Relaxed structures: Nb3Au

In Nb3Au, one Au atom in 8 was replaced by Ca, Sc or Rh. All runs used one cell of 32 atoms, in which the atoms and the lattice relaxed.

Nb3Au (Pm-3n), relaxed in r2SCAN+SOC:
{"group": "Pm-3n", "cell": {"a": 5.213}, "sites": [["Au", "2a", 0, 0, 0], ["Nb", "6d", 0, 0.25, 0.5]]}

Ca substituting for Au in Nb3Au (Pm-3n), 1 in 8, relaxed in r2SCAN:
{"group": "Im-3", "cell": {"a": 10.49}, "sites": [["Au", "6b", 0, 0, 0.5], ["Au", "8c", 0.25, 0.25, 0.25], ["Ca", "2a", 0, 0, 0], ["Nb", "24g", 0, 0.1293, 0.2566], ["Nb", "24g", 0, 0.3767, 0.2503]]}

Ca substituting for Au in Nb3Au (Pm-3n), 1 in 8, relaxed in PBEsol:
{"group": "Im-3", "cell": {"a": 10.403}, "sites": [["Au", "6b", 0, 0, 0.5], ["Au", "8c", 0.25, 0.25, 0.25], ["Ca", "2a", 0, 0, 0], ["Nb", "24g", 0, 0.1285, 0.2573], ["Nb", "24g", 0, 0.3762, 0.25]]}

Ca substituting for Au in Nb3Au (Pm-3n), 1 in 8, relaxed in r2SCAN+SOC:
{"group": "Im-3", "cell": {"a": 10.481}, "sites": [["Au", "6b", 0, 0, 0.5], ["Au", "8c", 0.25, 0.25, 0.25], ["Ca", "2a", 0, 0, 0], ["Nb", "24g", 0, 0.1296, 0.2561], ["Nb", "24g", 0, 0.3767, 0.2509]]}

Ca substituting for Au in Nb3Au (Pm-3n), 1 in 8, relaxed in HSE12s:
{"group": "Im-3", "cell": {"a": 10.453}, "sites": [["Au", "6b", 0, 0, 0.5], ["Au", "8c", 0.25, 0.25, 0.25], ["Ca", "2a", 0, 0, 0], ["Nb", "24g", 0, 0.1306, 0.2556], ["Nb", "24g", 0, 0.3775, 0.2512]]}

Ca substituting for Au in Nb3Au (Pm-3n), 1 in 8, relaxed in HSE06:
{"group": "Im-3", "cell": {"a": 10.455}, "sites": [["Au", "6b", 0, 0, 0.5], ["Au", "8c", 0.25, 0.25, 0.25], ["Ca", "2a", 0, 0, 0], ["Nb", "24g", 0, 0.1317, 0.2526], ["Nb", "24g", 0, 0.3776, 0.2525]]}

Sc substituting for Au in Nb3Au (Pm-3n), 1 in 8, relaxed in r2SCAN:
{"group": "Im-3", "cell": {"a": 10.464}, "sites": [["Au", "6b", 0, 0, 0.5], ["Au", "8c", 0.25, 0.25, 0.25], ["Nb", "24g", 0, 0.1276, 0.2497], ["Nb", "24g", 0, 0.3767, 0.2521], ["Sc", "2a", 0, 0, 0]]}

Sc substituting for Au in Nb3Au (Pm-3n), 1 in 8, relaxed in PBEsol:
{"group": "Im-3", "cell": {"a": 10.377}, "sites": [["Au", "6b", 0, 0, 0.5], ["Au", "8c", 0.25, 0.25, 0.25], ["Nb", "24g", 0, 0.1267, 0.2511], ["Nb", "24g", 0, 0.3763, 0.2516], ["Sc", "2a", 0, 0, 0]]}

Sc substituting for Au in Nb3Au (Pm-3n), 1 in 8, relaxed in r2SCAN+SOC:
{"group": "Im-3", "cell": {"a": 10.457}, "sites": [["Au", "6b", 0, 0, 0.5], ["Au", "8c", 0.25, 0.25, 0.25], ["Nb", "24g", 0, 0.128, 0.2496], ["Nb", "24g", 0, 0.3767, 0.2522], ["Sc", "2a", 0, 0, 0]]}

Sc substituting for Au in Nb3Au (Pm-3n), 1 in 8, relaxed in HSE12s:
{"group": "Im-3", "cell": {"a": 10.431}, "sites": [["Au", "6b", 0, 0, 0.5], ["Au", "8c", 0.25, 0.25, 0.25], ["Nb", "24g", 0, 0.1299, 0.2464], ["Nb", "24g", 0, 0.3776, 0.2535], ["Sc", "2a", 0, 0, 0]]}

Sc substituting for Au in Nb3Au (Pm-3n), 1 in 8, relaxed in HSE06:
{"group": "Im-3", "cell": {"a": 10.435}, "sites": [["Au", "6b", 0, 0, 0.5], ["Au", "8c", 0.25, 0.25, 0.25], ["Nb", "24g", 0, 0.1302, 0.2458], ["Nb", "24g", 0, 0.3776, 0.2538], ["Sc", "2a", 0, 0, 0]]}

Rh substituting for Au in Nb3Au (Pm-3n), 1 in 8, relaxed in r2SCAN:
{"group": "Im-3", "cell": {"a": 10.418}, "sites": [["Au", "6b", 0, 0, 0.5], ["Au", "8c", 0.25, 0.25, 0.25], ["Nb", "24g", 0, 0.1225, 0.248], ["Nb", "24g", 0, 0.3745, 0.2489], ["Rh", "2a", 0, 0, 0]]}

Rh substituting for Au in Nb3Au (Pm-3n), 1 in 8, relaxed in PBEsol:
{"group": "Im-3", "cell": {"a": 10.335}, "sites": [["Au", "6b", 0, 0, 0.5], ["Au", "8c", 0.25, 0.25, 0.25], ["Nb", "24g", 0, 0.1228, 0.2478], ["Nb", "24g", 0, 0.3745, 0.2491], ["Rh", "2a", 0, 0, 0]]}

Rh substituting for Au in Nb3Au (Pm-3n), 1 in 8, relaxed in r2SCAN+SOC:
{"group": "Im-3", "cell": {"a": 10.411}, "sites": [["Au", "6b", 0, 0, 0.5], ["Au", "8c", 0.25, 0.25, 0.25], ["Nb", "24g", 0, 0.1229, 0.248], ["Nb", "24g", 0, 0.3744, 0.2492], ["Rh", "2a", 0, 0, 0]]}

Rh substituting for Au in Nb3Au (Pm-3n), 1 in 8, relaxed in HSE12s:
{"group": "Im-3", "cell": {"a": 10.379}, "sites": [["Au", "6b", 0, 0, 0.5], ["Au", "8c", 0.25, 0.25, 0.25], ["Nb", "24g", 0, 0.1219, 0.2482], ["Nb", "24g", 0, 0.3737, 0.2487], ["Rh", "2a", 0, 0, 0]]}

Rh substituting for Au in Nb3Au (Pm-3n), 1 in 8, relaxed in HSE06:
{"group": "Im-3", "cell": {"a": 10.384}, "sites": [["Au", "6b", 0, 0, 0.5], ["Au", "8c", 0.25, 0.25, 0.25], ["Nb", "24g", 0, 0.1216, 0.2484], ["Nb", "24g", 0, 0.3736, 0.2486], ["Rh", "2a", 0, 0, 0]]}
